Relaxed structures: TaNb2S3Se3

In TaNb2S3Se3, every Ta atom was replaced by V, W or Re. Each began in the structure of TaNb2S3Se3, and the atoms and the lattice relaxed within its symmetry.

TaNb2S3Se3 (P3m1), relaxed in rev-vdW-DF2 (VASP):
{"group": "P3m1", "cell": {"a": 3.406, "c": 18.213}, "sites": [["Nb", "1b", "1/3", "2/3", 0.0045], ["Nb", "1b", "1/3", "2/3", 0.3369], ["S", "1c", "2/3", "1/3", 0.0875], ["S", "1c", "2/3", "1/3", 0.42], ["S", "1c", "2/3", "1/3", 0.7524], ["Se", "1a", 0, 0, 0.2427], ["Se", "1a", 0, 0, 0.5761], ["Se", "1a", 0, 0, 0.9103], ["Ta", "1b", "1/3", "2/3", 0.6697]]}

VNb2S3Se3 (P3m1), spin-polarized, relaxed in rev-vdW-DF2 (VASP):
{"group": "P3m1", "cell": {"a": 3.365, "c": 18.001}, "sites": [["Nb", "1b", "1/3", "2/3", 0.0003], ["Nb", "1b", "1/3", "2/3", 0.3401], ["S", "1c", "2/3", "1/3", 0.0853], ["S", "1c", "2/3", "1/3", 0.425], ["S", "1c", "2/3", "1/3", 0.7466], ["Se", "1a", 0, 0, 0.2437], ["Se", "1a", 0, 0, 0.5831], ["Se", "1a", 0, 0, 0.9039], ["V", "1b", "1/3", "2/3", 0.6719]]}

WNb2S3Se3 (P3m1), unstable to distortion according to a learned potential, relaxed in rev-vdW-DF2 (VASP):
{"group": "P3m1", "cell": {"a": 3.358, "c": 18.254}, "sites": [["Nb", "1b", "1/3", "2/3", 0.0032], ["Nb", "1b", "1/3", "2/3", 0.3382], ["S", "1c", "2/3", "1/3", 0.0871], ["S", "1c", "2/3", "1/3", 0.4225], ["S", "1c", "2/3", "1/3", 0.7508], ["Se", "1a", 0, 0, 0.2432], ["Se", "1a", 0, 0, 0.5771], ["Se", "1a", 0, 0, 0.908], ["W", "1b", "1/3", "2/3", 0.6699]]}

ReNb2S3Se3 (P3m1), unstable to distortion according to a learned potential, relaxed in rev-vdW-DF2 (VASP):
{"group": "P3m1", "cell": {"a": 3.361, "c": 18.0}, "sites": [["Nb", "1b", "1/3", "2/3", 0.0007], ["Nb", "1b", "1/3", "2/3", 0.34], ["Re", "1b", "1/3", "2/3", 0.6715], ["S", "1c", "2/3", "1/3", 0.0857], ["S", "1c", "2/3", "1/3", 0.4253], ["S", "1c", "2/3", "1/3", 0.7507], ["Se", "1a", 0, 0, 0.2436], ["Se", "1a", 0, 0, 0.5784], ["Se", "1a", 0, 0, 0.9042]]}

VNb2S3Se3 (P3m1), held on the lattice of TaNb2S3Se3, spin-polarized, relaxed in r2SCAN+D3(BJ) (VASP):
{"group": "P3m1", "cell": {"a": 3.426, "c": 18.255}, "sites": [["Nb", "1b", "1/3", "2/3", 0.3399], ["Nb", "1b", "1/3", "2/3", 0.9999], ["S", "1c", "2/3", "1/3", 0.0814], ["S", "1c", "2/3", "1/3", 0.4211], ["S", "1c", "2/3", "1/3", 0.7438], ["Se", "1a", 0, 0, 0.2474], ["Se", "1a", 0, 0, 0.5864], ["Se", "1a", 0, 0, 0.9076], ["V", "1b", "1/3", "2/3", 0.6725]]}

VNb2S3Se3 (P3m1), held on the lattice of TaNb2S3Se3, spin-polarized, relaxed in rev-vdW-DF2 (VASP):
{"group": "P3m1", "cell": {"a": 3.406, "c": 18.214}, "sites": [["Nb", "1b", "1/3", "2/3", 0.0001], ["Nb", "1b", "1/3", "2/3", 0.3401], ["S", "1c", "2/3", "1/3", 0.0832], ["S", "1c", "2/3", "1/3", 0.4231], ["S", "1c", "2/3", "1/3", 0.7449], ["Se", "1a", 0, 0, 0.2457], ["Se", "1a", 0, 0, 0.5849], ["Se", "1a", 0, 0, 0.9057], ["V", "1b", "1/3", "2/3", 0.6723]]}
